Relaxed structures: Li2AgSn

In Li2AgSn, every Ag atom was replaced by Au or Hg. Each began in the structure of Li2AgSn, and the atoms and the lattice relaxed within its symmetry.

Li2AgSn (F-43m), relaxed in PW91 (GPAW):
{"group": "F-43m", "cell": {"a": 6.594}, "sites": [["Ag", "4d", 0.25, 0.25, 0.75], ["Li", "4b", 0, 0, 0.5], ["Li", "4c", 0.25, 0.25, 0.25], ["Sn", "4a", 0, 0, 0]]}

Li2AuSn (F-43m), relaxed in PW91 (GPAW):
{"group": "F-43m", "cell": {"a": 6.546}, "sites": [["Au", "4d", 0.25, 0.25, 0.75], ["Li", "4b", 0, 0, 0.5], ["Li", "4c", 0.25, 0.25, 0.25], ["Sn", "4a", 0, 0, 0]]}

Li2HgSn (F-43m), unstable to distortion according to a learned potential, relaxed in PW91 (GPAW):
{"group": "F-43m", "cell": {"a": 6.848}, "sites": [["Hg", "4d", 0.25, 0.25, 0.75], ["Li", "4b", 0, 0, 0.5], ["Li", "4c", 0.25, 0.25, 0.25], ["Sn", "4a", 0, 0, 0]]}
